Relaxed structures: Cs2SrCdCl6

One point defect at a time was put into Cs2SrCdCl6: Sr vacancy; Cd-on-Sr antisite. The perfect cell has 40 atoms. Its lattice was held, and the atoms relaxed.

A neutral Sr vacancy in Cs2SrCdCl6 (Fm-3m), 40-atom cell, spin-polarized, relaxed in r2SCAN:
{"group": "Pm-3m", "cell": {"a": 10.91}, "sites": [["Cd", "1b", 0.5, 0.5, 0.5], ["Cd", "3d", 0, 0, 0.5], ["Cl", "6e", 0, 0, 0.2682], ["Cl", "6f", 0.2591, 0.5, 0.5], ["Cl", "12h", 0, 0.2405, 0.5], ["Cs", "8g", 0.2435, 0.2435, 0.2435], ["Sr", "3c", 0, 0.5, 0.5]]}

A neutral Sr vacancy in Cs2SrCdCl6 (Fm-3m), 40-atom cell, spin-polarized, relaxed in PBEsol:
{"group": "Pm-3m", "cell": {"a": 10.795}, "sites": [["Cd", "1b", 0.5, 0.5, 0.5], ["Cd", "3d", 0, 0, 0.5], ["Cl", "6e", 0, 0, 0.2682], ["Cl", "6f", 0.259, 0.5, 0.5], ["Cl", "12h", 0, 0.2411, 0.5], ["Cs", "8g", 0.2423, 0.2423, 0.2423], ["Sr", "3c", 0, 0.5, 0.5]]}

A neutral Cd-on-Sr antisite in Cs2SrCdCl6 (Fm-3m), 40-atom cell, relaxed in r2SCAN:
{"group": "Pm-3m", "cell": {"a": 10.91}, "sites": [["Cd", "1a", 0, 0, 0], ["Cd", "1b", 0.5, 0.5, 0.5], ["Cd", "3d", 0, 0, 0.5], ["Cl", "6e", 0, 0, 0.246], ["Cl", "6f", 0.259, 0.5, 0.5], ["Cl", "12h", 0, 0.2381, 0.5], ["Cs", "8g", 0.2445, 0.2445, 0.2445], ["Sr", "3c", 0, 0.5, 0.5]]}

A neutral Cd-on-Sr antisite in Cs2SrCdCl6 (Fm-3m), 40-atom cell, relaxed in PBEsol:
{"group": "Pm-3m", "cell": {"a": 10.795}, "sites": [["Cd", "1a", 0, 0, 0], ["Cd", "1b", 0.5, 0.5, 0.5], ["Cd", "3d", 0, 0, 0.5], ["Cl", "6e", 0, 0, 0.246], ["Cl", "6f", 0.2588, 0.5, 0.5], ["Cl", "12h", 0, 0.2382, 0.5], ["Cs", "8g", 0.2438, 0.2438, 0.2438], ["Sr", "3c", 0, 0.5, 0.5]]}
